Relaxed structures: MgCd2S3

In MgCd2S3, every Cd atom was replaced by Zn, Hg or Pb. Each began in the structure of MgCd2S3, and the atoms and the lattice relaxed within its symmetry.

MgCd2S3 (P3m1), relaxed in HSE06 (our DFT code):
{"group": "P3m1", "cell": {"a": 4.124, "c": 20.008}, "sites": [["Cd", "1a", 0, 0, 0.1734], ["Cd", "1a", 0, 0, 0.8314], ["Cd", "1c", "2/3", "1/3", 0.0023], ["Cd", "1c", "2/3", "1/3", 0.6607], ["Mg", "1a", 0, 0, 0.4946], ["Mg", "1c", "2/3", "1/3", 0.3366], ["S", "1a", 0, 0, 0.301], ["S", "1a", 0, 0, 0.6174], ["S", "1a", 0, 0, 0.9592], ["S", "1c", "2/3", "1/3", 0.13], ["S", "1c", "2/3", "1/3", 0.459], ["S", "1c", "2/3", "1/3", 0.7883]]}

MgCd2S3 (P3m1), relaxed in AM05 (VASP):
{"group": "P3m1", "cell": {"a": 4.11, "c": 19.919}, "sites": [["Cd", "1a", 0, 0, 0.1728], ["Cd", "1a", 0, 0, 0.8317], ["Cd", "1c", "2/3", "1/3", 0.0021], ["Cd", "1c", "2/3", "1/3", 0.6613], ["Mg", "1a", 0, 0, 0.4949], ["Mg", "1c", "2/3", "1/3", 0.3359], ["S", "1a", 0, 0, 0.3003], ["S", "1a", 0, 0, 0.6183], ["S", "1a", 0, 0, 0.9592], ["S", "1c", "2/3", "1/3", 0.1297], ["S", "1c", "2/3", "1/3", 0.4589], ["S", "1c", "2/3", "1/3", 0.7888]]}

MgCd2S3 (P3m1), relaxed in CAM-B3LYP (our DFT code):
{"group": "P3m1", "cell": {"a": 4.122, "c": 20.078}, "sites": [["Cd", "1a", 0, 0, 0.1736], ["Cd", "1a", 0, 0, 0.8316], ["Cd", "1c", "2/3", "1/3", 0.0025], ["Cd", "1c", "2/3", "1/3", 0.6607], ["Mg", "1a", 0, 0, 0.4949], ["Mg", "1c", "2/3", "1/3", 0.337], ["S", "1a", 0, 0, 0.301], ["S", "1a", 0, 0, 0.617], ["S", "1a", 0, 0, 0.959], ["S", "1c", "2/3", "1/3", 0.1299], ["S", "1c", "2/3", "1/3", 0.4588], ["S", "1c", "2/3", "1/3", 0.7881]]}

MgZn2S3 (P3m1), relaxed in HSE06 (our DFT code):
{"group": "P3m1", "cell": {"a": 3.89, "c": 19.101}, "sites": [["Mg", "1a", 0, 0, 0.5039], ["Mg", "1c", "2/3", "1/3", 0.3297], ["S", "1a", 0, 0, 0.2845], ["S", "1a", 0, 0, 0.6326], ["S", "1a", 0, 0, 0.959], ["S", "1c", "2/3", "1/3", 0.1219], ["S", "1c", "2/3", "1/3", 0.458], ["S", "1c", "2/3", "1/3", 0.7961], ["Zn", "1a", 0, 0, 0.1615], ["Zn", "1a", 0, 0, 0.8356], ["Zn", "1c", "2/3", "1/3", 0.6728], ["Zn", "1c", "2/3", "1/3", 0.9985]]}

MgZn2S3 (P3m1), relaxed in r2SCAN (our DFT code):
{"group": "P3m1", "cell": {"a": 3.869, "c": 19.053}, "sites": [["Mg", "1a", 0, 0, 0.5047], ["Mg", "1c", "2/3", "1/3", 0.3293], ["S", "1a", 0, 0, 0.2832], ["S", "1a", 0, 0, 0.6336], ["S", "1a", 0, 0, 0.9588], ["S", "1c", "2/3", "1/3", 0.1212], ["S", "1c", "2/3", "1/3", 0.4578], ["S", "1c", "2/3", "1/3", 0.7965], ["Zn", "1a", 0, 0, 0.1607], ["Zn", "1a", 0, 0, 0.836], ["Zn", "1c", "2/3", "1/3", 0.6738], ["Zn", "1c", "2/3", "1/3", 0.9983]]}

MgZn2S3 (P3m1), relaxed in AM05 (VASP):
{"group": "P3m1", "cell": {"a": 3.861, "c": 19.022}, "sites": [["Mg", "1a", 0, 0, 0.5052], ["Mg", "1c", "2/3", "1/3", 0.329], ["S", "1a", 0, 0, 0.2823], ["S", "1a", 0, 0, 0.6345], ["S", "1a", 0, 0, 0.9588], ["S", "1c", "2/3", "1/3", 0.1208], ["S", "1c", "2/3", "1/3", 0.4577], ["S", "1c", "2/3", "1/3", 0.7969], ["Zn", "1a", 0, 0, 0.1601], ["Zn", "1a", 0, 0, 0.8362], ["Zn", "1c", "2/3", "1/3", 0.6743], ["Zn", "1c", "2/3", "1/3", 0.9981]]}

MgZn2S3 (P3m1), relaxed in CAM-B3LYP (our DFT code):
{"group": "P3m1", "cell": {"a": 3.888, "c": 19.124}, "sites": [["Mg", "1a", 0, 0, 0.5035], ["Mg", "1c", "2/3", "1/3", 0.33], ["S", "1a", 0, 0, 0.2852], ["S", "1a", 0, 0, 0.6318], ["S", "1a", 0, 0, 0.9589], ["S", "1c", "2/3", "1/3", 0.1222], ["S", "1c", "2/3", "1/3", 0.458], ["S", "1c", "2/3", "1/3", 0.7956], ["Zn", "1a", 0, 0, 0.1622], ["Zn", "1a", 0, 0, 0.8355], ["Zn", "1c", "2/3", "1/3", 0.6724], ["Zn", "1c", "2/3", "1/3", 0.9988]]}

MgHg2S3 (P3m1), relaxed in HSE06 (our DFT code):
{"group": "P3m1", "cell": {"a": 4.141, "c": 20.106}, "sites": [["Hg", "1a", 0, 0, 0.1749], ["Hg", "1a", 0, 0, 0.8311], ["Hg", "1c", "2/3", "1/3", 0.0027], ["Hg", "1c", "2/3", "1/3", 0.6598], ["Mg", "1a", 0, 0, 0.4935], ["Mg", "1c", "2/3", "1/3", 0.3369], ["S", "1a", 0, 0, 0.3027], ["S", "1a", 0, 0, 0.6162], ["S", "1a", 0, 0, 0.9591], ["S", "1c", "2/3", "1/3", 0.1306], ["S", "1c", "2/3", "1/3", 0.4588], ["S", "1c", "2/3", "1/3", 0.7876]]}

MgHg2S3 (P3m1), relaxed in PBEsol (our DFT code):
{"group": "P3m1", "cell": {"a": 4.119, "c": 19.949}, "sites": [["Hg", "1a", 0, 0, 0.1743], ["Hg", "1a", 0, 0, 0.8312], ["Hg", "1c", "2/3", "1/3", 0.0023], ["Hg", "1c", "2/3", "1/3", 0.6603], ["Mg", "1a", 0, 0, 0.4936], ["Mg", "1c", "2/3", "1/3", 0.3362], ["S", "1a", 0, 0, 0.3023], ["S", "1a", 0, 0, 0.6172], ["S", "1a", 0, 0, 0.9591], ["S", "1c", "2/3", "1/3", 0.1303], ["S", "1c", "2/3", "1/3", 0.459], ["S", "1c", "2/3", "1/3", 0.788]]}

MgHg2S3 (P3m1), relaxed in r2SCAN (our DFT code):
{"group": "P3m1", "cell": {"a": 4.14, "c": 20.153}, "sites": [["Hg", "1a", 0, 0, 0.1753], ["Hg", "1a", 0, 0, 0.8313], ["Hg", "1c", "2/3", "1/3", 0.0029], ["Hg", "1c", "2/3", "1/3", 0.66], ["Mg", "1a", 0, 0, 0.4933], ["Mg", "1c", "2/3", "1/3", 0.337], ["S", "1a", 0, 0, 0.3031], ["S", "1a", 0, 0, 0.6156], ["S", "1a", 0, 0, 0.9589], ["S", "1c", "2/3", "1/3", 0.1305], ["S", "1c", "2/3", "1/3", 0.4587], ["S", "1c", "2/3", "1/3", 0.7873]]}

MgHg2S3 (P3m1), relaxed in AM05 (VASP):
{"group": "P3m1", "cell": {"a": 4.137, "c": 20.04}, "sites": [["Hg", "1a", 0, 0, 0.1746], ["Hg", "1a", 0, 0, 0.8311], ["Hg", "1c", "2/3", "1/3", 0.0025], ["Hg", "1c", "2/3", "1/3", 0.6599], ["Mg", "1a", 0, 0, 0.4934], ["Mg", "1c", "2/3", "1/3", 0.3365], ["S", "1a", 0, 0, 0.3027], ["S", "1a", 0, 0, 0.6168], ["S", "1a", 0, 0, 0.9592], ["S", "1c", "2/3", "1/3", 0.1306], ["S", "1c", "2/3", "1/3", 0.4589], ["S", "1c", "2/3", "1/3", 0.7879]]}

MgHg2S3 (P3m1), relaxed in CAM-B3LYP (our DFT code):
{"group": "P3m1", "cell": {"a": 4.143, "c": 20.202}, "sites": [["Hg", "1a", 0, 0, 0.1753], ["Hg", "1a", 0, 0, 0.8313], ["Hg", "1c", "2/3", "1/3", 0.003], ["Hg", "1c", "2/3", "1/3", 0.6598], ["Mg", "1a", 0, 0, 0.4937], ["Mg", "1c", "2/3", "1/3", 0.3374], ["S", "1a", 0, 0, 0.3028], ["S", "1a", 0, 0, 0.6155], ["S", "1a", 0, 0, 0.9589], ["S", "1c", "2/3", "1/3", 0.1306], ["S", "1c", "2/3", "1/3", 0.4585], ["S", "1c", "2/3", "1/3", 0.7873]]}

MgPb2S3 (P3m1), unstable to distortion according to a learned potential, relaxed in HSE06 (our DFT code):
{"group": "P3m1", "cell": {"a": 4.152, "c": 24.44}, "sites": [["Mg", "1a", 0, 0, 0.4757], ["Mg", "1c", "2/3", "1/3", 0.3577], ["Pb", "1a", 0, 0, 0.1997], ["Pb", "1a", 0, 0, 0.8248], ["Pb", "1c", "2/3", "1/3", 0.0123], ["Pb", "1c", "2/3", "1/3", 0.6369], ["S", "1a", 0, 0, 0.3341], ["S", "1a", 0, 0, 0.5826], ["S", "1a", 0, 0, 0.9569], ["S", "1c", "2/3", "1/3", 0.1441], ["S", "1c", "2/3", "1/3", 0.4599], ["S", "1c", "2/3", "1/3", 0.7694]]}

MgPb2S3 (P3m1), unstable to distortion according to a learned potential, relaxed in PBEsol (our DFT code):
{"group": "P3m1", "cell": {"a": 4.142, "c": 23.823}, "sites": [["Mg", "1a", 0, 0, 0.4782], ["Mg", "1c", "2/3", "1/3", 0.355], ["Pb", "1a", 0, 0, 0.1984], ["Pb", "1a", 0, 0, 0.8272], ["Pb", "1c", "2/3", "1/3", 0.0129], ["Pb", "1c", "2/3", "1/3", 0.6412], ["S", "1a", 0, 0, 0.3294], ["S", "1a", 0, 0, 0.5854], ["S", "1a", 0, 0, 0.9559], ["S", "1c", "2/3", "1/3", 0.1409], ["S", "1c", "2/3", "1/3", 0.4591], ["S", "1c", "2/3", "1/3", 0.7702]]}

MgPb2S3 (P3m1), unstable to distortion according to a learned potential, relaxed in r2SCAN (our DFT code):
{"group": "P3m1", "cell": {"a": 4.131, "c": 24.503}, "sites": [["Mg", "1a", 0, 0, 0.477], ["Mg", "1c", "2/3", "1/3", 0.357], ["Pb", "1a", 0, 0, 0.1997], ["Pb", "1a", 0, 0, 0.8257], ["Pb", "1c", "2/3", "1/3", 0.0128], ["Pb", "1c", "2/3", "1/3", 0.6383], ["S", "1a", 0, 0, 0.3328], ["S", "1a", 0, 0, 0.5829], ["S", "1a", 0, 0, 0.9564], ["S", "1c", "2/3", "1/3", 0.143], ["S", "1c", "2/3", "1/3", 0.4592], ["S", "1c", "2/3", "1/3", 0.7693]]}

MgPb2S3 (P3m1), unstable to distortion according to a learned potential, relaxed in AM05 (VASP):
{"group": "P3m1", "cell": {"a": 4.174, "c": 23.854}, "sites": [["Mg", "1a", 0, 0, 0.4774], ["Mg", "1c", "2/3", "1/3", 0.3554], ["Pb", "1a", 0, 0, 0.1984], ["Pb", "1a", 0, 0, 0.8267], ["Pb", "1c", "2/3", "1/3", 0.0126], ["Pb", "1c", "2/3", "1/3", 0.6404], ["S", "1a", 0, 0, 0.3302], ["S", "1a", 0, 0, 0.5852], ["S", "1a", 0, 0, 0.9563], ["S", "1c", "2/3", "1/3", 0.1416], ["S", "1c", "2/3", "1/3", 0.4593], ["S", "1c", "2/3", "1/3", 0.7704]]}

MgPb2S3 (P3m1), unstable to distortion according to a learned potential, relaxed in CAM-B3LYP (our DFT code):
{"group": "P3m1", "cell": {"a": 4.138, "c": 25.163}, "sites": [["Mg", "1a", 0, 0, 0.4735], ["Mg", "1c", "2/3", "1/3", 0.3602], ["Pb", "1a", 0, 0, 0.2009], ["Pb", "1a", 0, 0, 0.8224], ["Pb", "1c", "2/3", "1/3", 0.0116], ["Pb", "1c", "2/3", "1/3", 0.6328], ["S", "1a", 0, 0, 0.3388], ["S", "1a", 0, 0, 0.58], ["S", "1a", 0, 0, 0.9579], ["S", "1c", "2/3", "1/3", 0.147], ["S", "1c", "2/3", "1/3", 0.4603], ["S", "1c", "2/3", "1/3", 0.7687]]}

MgZn2S3 (P3m1), held on the lattice of MgCd2S3, relaxed in HSE06 (our DFT code):
{"group": "P3m1", "cell": {"a": 4.124, "c": 20.008}, "sites": [["Mg", "1a", 0, 0, 0.5028], ["Mg", "1c", "2/3", "1/3", 0.3281], ["S", "1a", 0, 0, 0.2845], ["S", "1a", 0, 0, 0.6331], ["S", "1a", 0, 0, 0.9593], ["S", "1c", "2/3", "1/3", 0.122], ["S", "1c", "2/3", "1/3", 0.458], ["S", "1c", "2/3", "1/3", 0.7966], ["Zn", "1a", 0, 0, 0.1615], ["Zn", "1a", 0, 0, 0.8359], ["Zn", "1c", "2/3", "1/3", 0.6734], ["Zn", "1c", "2/3", "1/3", 0.9987]]}

MgZn2S3 (P3m1), held on the lattice of MgCd2S3, relaxed in PBEsol (our DFT code):
{"group": "P3m1", "cell": {"a": 4.093, "c": 19.843}, "sites": [["Mg", "1a", 0, 0, 0.504], ["Mg", "1c", "2/3", "1/3", 0.3269], ["S", "1a", 0, 0, 0.282], ["S", "1a", 0, 0, 0.6355], ["S", "1a", 0, 0, 0.9593], ["S", "1c", "2/3", "1/3", 0.1208], ["S", "1c", "2/3", "1/3", 0.4578], ["S", "1c", "2/3", "1/3", 0.7978], ["Zn", "1a", 0, 0, 0.1598], ["Zn", "1a", 0, 0, 0.8366], ["Zn", "1c", "2/3", "1/3", 0.6753], ["Zn", "1c", "2/3", "1/3", 0.9982]]}

MgZn2S3 (P3m1), held on the lattice of MgCd2S3, relaxed in r2SCAN (our DFT code):
{"group": "P3m1", "cell": {"a": 4.119, "c": 20.01}, "sites": [["Mg", "1a", 0, 0, 0.5034], ["Mg", "1c", "2/3", "1/3", 0.3274], ["S", "1a", 0, 0, 0.2831], ["S", "1a", 0, 0, 0.6343], ["S", "1a", 0, 0, 0.9592], ["S", "1c", "2/3", "1/3", 0.1213], ["S", "1c", "2/3", "1/3", 0.4579], ["S", "1c", "2/3", "1/3", 0.7972], ["Zn", "1a", 0, 0, 0.1607], ["Zn", "1a", 0, 0, 0.8364], ["Zn", "1c", "2/3", "1/3", 0.6746], ["Zn", "1c", "2/3", "1/3", 0.9985]]}

MgZn2S3 (P3m1), held on the lattice of MgCd2S3, relaxed in AM05 (VASP):
{"group": "P3m1", "cell": {"a": 4.11, "c": 19.919}, "sites": [["Mg", "1a", 0, 0, 0.5036], ["Mg", "1c", "2/3", "1/3", 0.327], ["S", "1a", 0, 0, 0.2824], ["S", "1a", 0, 0, 0.635], ["S", "1a", 0, 0, 0.9593], ["S", "1c", "2/3", "1/3", 0.1211], ["S", "1c", "2/3", "1/3", 0.4577], ["S", "1c", "2/3", "1/3", 0.7975], ["Zn", "1a", 0, 0, 0.1603], ["Zn", "1a", 0, 0, 0.8366], ["Zn", "1c", "2/3", "1/3", 0.6751], ["Zn", "1c", "2/3", "1/3", 0.9984]]}

MgZn2S3 (P3m1), held on the lattice of MgCd2S3, relaxed in CAM-B3LYP (our DFT code):
{"group": "P3m1", "cell": {"a": 4.122, "c": 20.079}, "sites": [["Mg", "1a", 0, 0, 0.5026], ["Mg", "1c", "2/3", "1/3", 0.3283], ["S", "1a", 0, 0, 0.2848], ["S", "1a", 0, 0, 0.6327], ["S", "1a", 0, 0, 0.9591], ["S", "1c", "2/3", "1/3", 0.1221], ["S", "1c", "2/3", "1/3", 0.458], ["S", "1c", "2/3", "1/3", 0.7962], ["Zn", "1a", 0, 0, 0.162], ["Zn", "1a", 0, 0, 0.836], ["Zn", "1c", "2/3", "1/3", 0.6733], ["Zn", "1c", "2/3", "1/3", 0.9989]]}
